LaFe9Ga4B (I4/mcm)

The starting structure is that of LaFe9Ga4C (I4/mcm), with C replaced by B.

VASP relaxed the atoms and the lattice in PBE, with PBE PAW potentials (B, Fe_pv, Ga_d, La), a 520 eV cutoff, Gaussian smearing of 0.1 eV and 4×4×4 k-points along the computed cell's own vectors. The spins are collinear and spin–orbit coupling is left out, so no moment has an orbital part. An atom's moment is the part within a sphere round it, so the atoms' moments needn't add up to the cell's. In a test, such moments on V to Ni lay typically 0.2 to 0.4 μB from measured ordered moments.

Computing times, on virtual CPUs of a shared Intel Xeon server
Method | k-points | Work | Runs | Total CPU time
PBE (VASP) | 4×4×4 | 1 cell of 30 atoms, relaxed | 2 | 3.2 h
A total includes any relaxation, mostly from another method's geometry, and further runs for band edges, spin states, other properties or references, whose cells and meshes can differ.

The PBE formation energy is against the pure elements, each relaxed by the same method, and has no fitted corrections. In a test on known compounds, such values lay typically 0.05 eV per atom from measured enthalpies, and over 0.18 in one case of ten. It doesn't show whether the crystal is stable against other compounds.

The crystal is tetragonal (I4/mcm). Its 30-atom cell in JSON:
{"lattice_angstrom": [[-4.2115, 4.2115, 5.8168], [4.2115, -4.2115, 5.8168], [4.2115, 4.2115, -5.8168]], "species": ["B", "B", "Fe", "Fe", "Fe", "Fe", "Fe", "Fe", "Fe", "Fe", "Fe", "Fe", "Fe", "Fe", "Fe", "Fe", "Fe", "Fe", "Fe", "Fe", "Ga", "Ga", "Ga", "Ga", "Ga", "Ga", "Ga", "Ga", "La", "La"], "fractional": [[0.5, 0.5, 0.0], [0.0, 0.0, 0.0], [0.7185, 0.5654, 0.2839], [0.2815, 0.4346, 0.7161], [0.5654, 0.2815, 0.847], [0.2185, 0.9346, 0.153], [0.4346, 0.7185, 0.153], [0.7815, 0.0654, 0.847], [0.0654, 0.2185, 0.2839], [0.9346, 0.7815, 0.7161], [0.7818, 0.2818, 0.7143], [0.2182, 0.7182, 0.2857], [0.5675, 0.0675, 0.2857], [0.2818, 0.5675, 0.5], [0.9325, 0.2182, 0.5], [0.4325, 0.9325, 0.7143], [0.7182, 0.4325, 0.5], [0.0675, 0.7818, 0.5], [0.0, 0.5, 0.5], [0.5, 0.0, 0.5], [0.3063, 0.8063, 0.8678], [0.6937, 0.1937, 0.1322], [0.9385, 0.4385, 0.1322], [0.8063, 0.9385, 0.5], [0.5615, 0.6937, 0.5], [0.0615, 0.5615, 0.8678], [0.1937, 0.0615, 0.5], [0.4385, 0.3063, 0.5], [0.75, 0.75, 0.0], [0.25, 0.25, 0.0]]}

Spin moments in μB, in the same order of atoms:
PBE: −0.16 −0.16 1.73 1.73 1.73 1.73 1.73 1.73 1.73 1.73 2.24 2.24 2.24 2.24 2.24 2.24 2.24 2.24 1.81 1.81 −0.10 −0.10 −0.10 −0.10 −0.10 −0.10 −0.10 −0.10 −0.17 −0.17

Net spin moment of the 30-atom cell: PBE gives 33.07 μB
Formation energy: PBE gives −0.215 eV/atom
Volume: PBE gives 13.76 Å³ per atom

In PBE the state given has parallel spins, and no gap or one of under 0.1 eV. Its spins started with sizes of 3 μB on Fe. The crystal was relaxed from a start with parallel spins. No other order was tried, so the true one is left open. The relaxation kept the symmetry of the atoms and their starting spins. Any distortions of under 0.02 Å were then averaged out.